Relaxed structures: WTa

Films of WTa were cut with (010) or (100) faces. Each has the bulk's composition, and bare surfaces. Indices refer to the conventional cell of the ordered crystal (Cmmm). On the cubic axes of the simpler crystal in which Ta and W aren't told apart, (010) is of the type {110} and (100) is of the type {100}. The in-plane lattice was held at the bulk's, and all atoms relaxed.

The (010) surface of WTa (Cmmm), 13.7 Å film, relaxed in PBEsol (GPAW):
12
Lattice="4.5022 0 0 0 3.2071 0 0 0 24.4455" pbc="T T F"
Ta 2.251 0 6.492
W 0 1.604 6.656
W 0 0 8.797
Ta 2.251 1.604 8.783
Ta 2.251 0 11.087
W 0 1.604 11.088
W 0 0 13.357
Ta 2.251 1.604 13.359
W 0 1.604 15.648
Ta 2.251 0 15.662
W 0 0 17.79
Ta 2.251 1.604 17.954

The (100) surface of WTa (Cmmm), 12.8 Å film, relaxed in PBEsol (GPAW):
16
Lattice="4.5022 0 0 0 4.5767 0 0 0 24.2257" pbc="T T F"
Ta 2.251 0 6.564
W 0 2.288 6.734
W 0 0 8.062
Ta 2.251 2.288 8.082
Ta 2.251 0 9.694
W 0 2.288 9.73
W 0 0 11.319
Ta 2.251 2.288 11.336
Ta 2.251 0 12.889
W 0 2.288 12.907
W 0 0 14.495
Ta 2.251 2.288 14.532
Ta 2.251 0 16.143
W 0 2.288 16.163
W 0 0 17.492
Ta 2.251 2.288 17.662
